Relaxed structures: CsRbNa2SeS

The S and Se atoms of CsRbNa2SeS were arranged in different patterns on the sites that they share. All patterns used one cell of 24 atoms with 8 of these sites, and the atoms and the lattice relaxed.

CsRbNa2SeS (C2), relaxed in HSE06 (VASP):
{"group": "C2", "cell": {"a": 9.712, "b": 15.778, "c": 6.86, "beta": 134.92}, "sites": [["Cs", "2a", 0, 0.0002, 0], ["Cs", "2a", 0, 0.4957, 0], ["Na", "4c", 0.2422, 0.3222, 0.9921], ["Na", "4c", 0.2423, 0.3222, 0.4928], ["Rb", "2b", 0, 0.1511, 0.5], ["Rb", "2b", 0, 0.6498, 0.5], ["S", "2a", 0, 0.2244, 0], ["S", "2b", 0, 0.4193, 0.5], ["Se", "2a", 0, 0.7198, 0], ["Se", "2b", 0, 0.9235, 0.5]]}

CsRbNa2SeS (started in C2), relaxed in PBEsol (GPAW) (doubtful: it relaxed to a cell whose proportions differ from the given one's by over 8%):
{"group": "Imm2", "cell": {"a": 6.773, "b": 6.789, "c": 15.642}, "sites": [["Cs", "2a", 0, 0, 0.0011], ["Cs", "2a", 0, 0, 0.4964], ["Na", "8e", 0.2497, 0.2574, 0.8222], ["Rb", "2b", 0, 0.5, 0.148], ["Rb", "2b", 0, 0.5, 0.6499], ["S", "2a", 0, 0, 0.2229], ["S", "2b", 0, 0.5, 0.9216], ["Se", "2a", 0, 0, 0.7186], ["Se", "2b", 0, 0.5, 0.4252]]}

CsRbNa2SeS (C2), relaxed in r2SCAN (VASP):
{"group": "C2", "cell": {"a": 9.693, "b": 15.699, "c": 6.848, "beta": 134.92}, "sites": [["Cs", "2a", 0, 0.0009, 0], ["Cs", "2a", 0, 0.4958, 0], ["Na", "4c", 0.2428, 0.3221, 0.9931], ["Na", "4c", 0.2432, 0.3225, 0.4936], ["Rb", "2b", 0, 0.151, 0.5], ["Rb", "2b", 0, 0.6485, 0.5], ["S", "2a", 0, 0.2254, 0], ["S", "2b", 0, 0.4185, 0.5], ["Se", "2a", 0, 0.7208, 0], ["Se", "2b", 0, 0.9227, 0.5]]}

CsRbNa2SeS (Pm), relaxed in HSE06 (VASP):
{"group": "Pm", "cell": {"a": 9.276, "b": 4.849, "c": 9.279, "beta": 116.99}, "sites": [["Cs", "1a", 0.5066, 0, 0.5146], ["Cs", "1a", 0.9972, 0, 0.9974], ["Na", "1a", 0.0797, 0, 0.4371], ["Na", "1a", 0.5722, 0, 0.9266], ["Na", "1b", 0.3287, 0.5, 0.6881], ["Na", "1b", 0.8231, 0.5, 0.1749], ["Rb", "1b", 0.4014, 0.5, 0.0999], ["Rb", "1b", 0.908, 0.5, 0.6064], ["S", "1a", 0.2275, 0, 0.7798], ["S", "1b", 0.6722, 0.5, 0.8349], ["Se", "1a", 0.724, 0, 0.2842], ["Se", "1b", 0.1781, 0.5, 0.3295]]}

CsRbNa2SeS (Pm), relaxed in PBEsol (GPAW) (doubtful: it relaxed to a cell whose proportions differ from the given one's by over 8%):
{"group": "Pm", "cell": {"a": 9.182, "b": 4.786, "c": 9.185, "beta": 117.16}, "sites": [["Cs", "1a", 0.5072, 0, 0.5137], ["Cs", "1a", 0.9982, 0, 0.9967], ["Na", "1a", 0.0794, 0, 0.4374], ["Na", "1a", 0.5728, 0, 0.9264], ["Na", "1b", 0.3284, 0.5, 0.6878], ["Na", "1b", 0.8236, 0.5, 0.175], ["Rb", "1b", 0.3999, 0.5, 0.1005], ["Rb", "1b", 0.9058, 0.5, 0.6088], ["S", "1a", 0.2262, 0, 0.7817], ["S", "1b", 0.6745, 0.5, 0.8325], ["Se", "1a", 0.7226, 0, 0.2852], ["Se", "1b", 0.18, 0.5, 0.3278]]}

CsRbNa2SeS (Pm), relaxed in r2SCAN (VASP):
{"group": "Pm", "cell": {"a": 9.242, "b": 4.838, "c": 9.247, "beta": 116.9}, "sites": [["Cs", "1b", 0.0031, 0.5, 0.0022], ["Cs", "1b", 0.4858, 0.5, 0.4929], ["Na", "1a", 0.3126, 0, 0.6719], ["Na", "1a", 0.826, 0, 0.1778], ["Na", "1b", 0.0736, 0.5, 0.427], ["Na", "1b", 0.5612, 0.5, 0.9195], ["Rb", "1a", 0.3924, 0, 0.0932], ["Rb", "1a", 0.9003, 0, 0.5994], ["S", "1a", 0.1651, 0, 0.3285], ["S", "1b", 0.2201, 0.5, 0.771], ["Se", "1a", 0.6697, 0, 0.823], ["Se", "1b", 0.7167, 0.5, 0.2748]]}

CsRbNa2SeS (Amm2), relaxed in PBEsol (GPAW) (doubtful: it relaxed to a cell whose proportions differ from the given one's by over 8%):
{"group": "Amm2", "cell": {"a": 9.572, "b": 9.574, "c": 15.674}, "sites": [["Cs", "4d", 0, 0.2435, 0.7498], ["Cs", "4e", 0.5, 0.2434, 0.7554], ["Na", "2a", 0, 0, 0.0768], ["Na", "2a", 0, 0, 0.5786], ["Na", "2b", 0.5, 0, 0.073], ["Na", "2b", 0.5, 0, 0.5757], ["Na", "8f", 0.2563, 0.2456, 0.5761], ["Rb", "4c", 0.2536, 0, 0.9024], ["Rb", "4c", 0.2544, 0, 0.4036], ["S", "4c", 0.2522, 0, 0.6749], ["S", "4e", 0.5, 0.25, 0.4756], ["Se", "4c", 0.2523, 0, 0.1799], ["Se", "4d", 0, 0.25, 0.4728]]}

CsRbNa2SeS (Amm2), relaxed in r2SCAN (VASP):
{"group": "Amm2", "cell": {"a": 9.672, "b": 9.669, "c": 15.762}, "sites": [["Cs", "4d", 0, 0.243, 0.7496], ["Cs", "4e", 0.5, 0.2429, 0.7553], ["Na", "2a", 0, 0, 0.0766], ["Na", "2a", 0, 0, 0.5785], ["Na", "2b", 0.5, 0, 0.0737], ["Na", "2b", 0.5, 0, 0.5752], ["Na", "8f", 0.2564, 0.246, 0.5757], ["Rb", "4c", 0.2539, 0, 0.9035], ["Rb", "4c", 0.2543, 0, 0.4046], ["S", "4c", 0.2523, 0, 0.6717], ["S", "4e", 0.5, 0.2496, 0.978], ["Se", "4c", 0.2521, 0, 0.1776], ["Se", "4d", 0, 0.2499, 0.975]]}

CsRbNa2SeS (Pmm2), relaxed in HSE06 (VASP):
{"group": "Pmm2", "cell": {"a": 4.859, "b": 4.86, "c": 7.873}, "sites": [["Cs", "1c", 0.5, 0, 0.0017], ["Na", "1a", 0, 0, 0.6378], ["Na", "1d", 0.5, 0.5, 0.6377], ["Rb", "1b", 0, 0.5, 0.3042], ["S", "1c", 0.5, 0, 0.446], ["Se", "1b", 0, 0.5, 0.8451]]}

CsRbNa2SeS (started in Pmm2), relaxed in PBEsol (GPAW) (doubtful: it relaxed to a cell whose proportions differ from the given one's by over 8%):
{"group": "P4mm", "cell": {"a": 4.798, "c": 7.809}, "sites": [["Cs", "1b", 0.5, 0.5, 0.0034], ["Na", "2c", 0, 0.5, 0.6378], ["Rb", "1a", 0, 0, 0.3016], ["S", "1b", 0.5, 0.5, 0.4432], ["Se", "1a", 0, 0, 0.8488]]}

CsRbNa2SeS (Pmm2), relaxed in r2SCAN (VASP):
{"group": "Pmm2", "cell": {"a": 4.848, "b": 4.849, "c": 7.848}, "sites": [["Cs", "1c", 0.5, 0, 0.0028], ["Na", "1a", 0, 0, 0.6382], ["Na", "1d", 0.5, 0.5, 0.6372], ["Rb", "1b", 0, 0.5, 0.3035], ["S", "1c", 0.5, 0, 0.4478], ["Se", "1b", 0, 0.5, 0.8432]]}
